Trigonal Be2Cd2HgSe5 from first principles

The starting structure is that of Cd4HgSe5 (P3m1), with half of the Cd replaced by Be in one ordered arrangement.

How was it computed?
PBE: plane-wave DFT (VASP), gave the structure
HSE06: hybrid DFT (VASP), at the PBE geometry
PET-MAD-S 1.6: machine-learned potential, relaxed for itself

Computing times, on virtual CPUs of a shared server
Method | k-points | One run
PBE (VASP) | 6×6×1 | not given
GLLB-SC (GPAW) | 6×6×1 | 1.8 min on 4 CPUs
HSE06 (VASP) | 3×3×1 | not given
PET-MAD-S 1.6 | n/a | under 1 s on 1 CPU
One run is the wall time to compute the 20-atom cell from scratch, at fixed geometry with those k-points, plus any analysis of its bands, orbitals and charges, which differs between methods.

Spin-orbit coupling is left out of the properties listed below, though the crystal holds Hg.

Where are the atoms?
The crystal is trigonal (P3m1). Its primitive cell in POSCAR format:
Be2Cd2HgSe5
1.0
4.068 0 0
-2.034 3.523 0
0 0 34.5382
Be Se Cd Hg
4 10 4 2
Direct
0 0 0.5116
0 0 0.6797
0.3333 0.6667 0.2081
0.3333 0.6667 0.5953
0 0 0.0339
0 0 0.2268
0 0 0.4476
0 0 0.615
0 0 0.8114
0.3333 0.6667 0.144
0.3333 0.6667 0.3376
0.3333 0.6667 0.5308
0.3333 0.6667 0.6985
0.3333 0.6667 0.9217
0 0 0.1101
0 0 0.3035
0 0 0.8878
0.3333 0.6667 0.4137
0.3333 0.6667 0.7751
0.3333 0.6667 0.9978

What does the calculation predict?
Band gap (eV): PBE gives 0.09, HSE06 gives 0.91
Formation energy (eV/atom): PBE gives −0.471, PET-MAD-S 1.6 gives −0.612
Volume per atom (Å³): PBE gives 24.75, PET-MAD-S 1.6 gives 24.14
Bulk modulus (GPa): PET-MAD-S 1.6 gives 53

The PBE gap is so narrow that the bands may be crossed or inverted. The hybrid HSE06@PBE in the program GPAW has no result, as it needs a gap in the underlying bands, and they have none.

What is known of its stability?
At 0 K, PET-MAD-S 1.6 finds a vibration that is very soft or unstable.